Relaxed structures: W2MoO9

In W2MoO9, every Mo atom was replaced by Cr or Te. Each began in the structure of W2MoO9, and the atoms and the lattice relaxed within its symmetry.

W2CrO9 (P4/mmm), spin-polarized, unstable to distortion according to a learned potential, relaxed in r2SCAN (VASP):
{"group": "P4/mmm", "cell": {"a": 3.773, "c": 11.231}, "sites": [["Cr", "1a", 0, 0, 0], ["O", "1b", 0, 0, 0.5], ["O", "2f", 0, 0.5, 0], ["O", "2g", 0, 0, 0.1625], ["O", "4i", 0, 0.5, 0.3307], ["W", "2g", 0, 0, 0.3295]]}

W2TeO9 (P4/mmm), unstable to distortion according to a learned potential, relaxed in PBEsol (VASP):
{"group": "P4/mmm", "cell": {"a": 3.801, "c": 11.387}, "sites": [["O", "1b", 0, 0, 0.5], ["O", "2f", 0, 0.5, 0], ["O", "2g", 0, 0, 0.1667], ["O", "4i", 0, 0.5, 0.3348], ["Te", "1a", 0, 0, 0], ["W", "2g", 0, 0, 0.3335]]}

W2CrO9 (P4/mmm), held on the lattice of W2MoO9, spin-polarized, relaxed in r2SCAN (VASP):
{"group": "P4/mmm", "cell": {"a": 3.803, "c": 11.41}, "sites": [["Cr", "1a", 0, 0, 0], ["O", "1b", 0, 0, 0.5], ["O", "2f", 0, 0.5, 0], ["O", "2g", 0, 0, 0.1645], ["O", "4i", 0, 0.5, 0.3319], ["W", "2g", 0, 0, 0.3295]]}
